Relaxed structures: Ru2Nb2C3

Biaxial strain was applied to Ru2Nb2C3 in the (010) plane. Positive strain is tensile. Indices refer to the conventional cell of the ordered crystal (C2/m). The atoms and the rest of the lattice relaxed, so that the only stress is the imposed one.

Ru2Nb2C3 (C2/m), -1% biaxial strain in the (010) plane, relaxed in r2SCAN (VASP):
{"group": "C2/m", "cell": {"a": 10.212, "b": 3.253, "c": 5.163, "beta": 105.93}, "sites": [["C", "2a", 0, 0, 0], ["C", "4i", 0.242, 0, 0.7488], ["Nb", "4i", 0.1139, 0.5, 0.8534], ["Ru", "4i", 0.1565, 0, 0.3435]]}

Ru2Nb2C3 (C2/m), -1% biaxial strain in the (010) plane, relaxed in PBEsol (GPAW):
{"group": "C2/m", "cell": {"a": 10.125, "b": 3.23, "c": 5.116, "beta": 105.6}, "sites": [["C", "2a", 0, 0, 0], ["C", "4i", 0.2428, 0, 0.7495], ["Nb", "4i", 0.1139, 0.5, 0.8534], ["Ru", "4i", 0.1556, 0, 0.3441]]}

Ru2Nb2C3 (C2/m), +1% biaxial strain in the (010) plane, relaxed in r2SCAN (VASP):
{"group": "C2/m", "cell": {"a": 10.419, "b": 3.202, "c": 5.268, "beta": 105.93}, "sites": [["C", "2a", 0, 0, 0], ["C", "4i", 0.2414, 0, 0.746], ["Nb", "4i", 0.1142, 0.5, 0.8594], ["Ru", "4i", 0.1573, 0, 0.3427]]}

Ru2Nb2C3 (C2/m), +1% biaxial strain in the (010) plane, relaxed in PBEsol (GPAW):
{"group": "C2/m", "cell": {"a": 10.33, "b": 3.179, "c": 5.22, "beta": 105.6}, "sites": [["C", "2a", 0, 0, 0], ["C", "4i", 0.2421, 0, 0.7466], ["Nb", "4i", 0.1145, 0.5, 0.8595], ["Ru", "4i", 0.1562, 0, 0.3432]]}

Ru2Nb2C3 (C2/m), +2% biaxial strain in the (010) plane, relaxed in r2SCAN (VASP):
{"group": "C2/m", "cell": {"a": 10.522, "b": 3.178, "c": 5.32, "beta": 105.93}, "sites": [["C", "2a", 0, 0, 0], ["C", "4i", 0.2409, 0, 0.7447], ["Nb", "4i", 0.1143, 0.5, 0.8627], ["Ru", "4i", 0.1578, 0, 0.3424]]}

Ru2Nb2C3 (C2/m), +2% biaxial strain in the (010) plane, relaxed in PBEsol (GPAW):
{"group": "C2/m", "cell": {"a": 10.432, "b": 3.155, "c": 5.271, "beta": 105.6}, "sites": [["C", "2a", 0, 0, 0], ["C", "4i", 0.2416, 0, 0.7452], ["Nb", "4i", 0.1149, 0.5, 0.8629], ["Ru", "4i", 0.1565, 0, 0.3429]]}

Ru2Nb2C3 (C2/m), +2% biaxial strain in the (010) plane, other dimensions held, relaxed in r2SCAN (VASP):
{"group": "C2/m", "cell": {"a": 10.522, "b": 3.226, "c": 5.32, "beta": 105.93}, "sites": [["C", "2a", 0, 0, 0], ["C", "4i", 0.2411, 0, 0.7446], ["Nb", "4i", 0.1149, 0.5, 0.8641], ["Ru", "4i", 0.1588, 0, 0.3418]]}

Ru2Nb2C3 (C2/m), +2% biaxial strain in the (010) plane, other dimensions held, relaxed in PBEsol (GPAW):
{"group": "C2/m", "cell": {"a": 10.432, "b": 3.204, "c": 5.271, "beta": 105.6}, "sites": [["C", "2a", 0, 0, 0], ["C", "4i", 0.2416, 0, 0.7449], ["Nb", "4i", 0.1154, 0.5, 0.8642], ["Ru", "4i", 0.1575, 0, 0.3422]]}
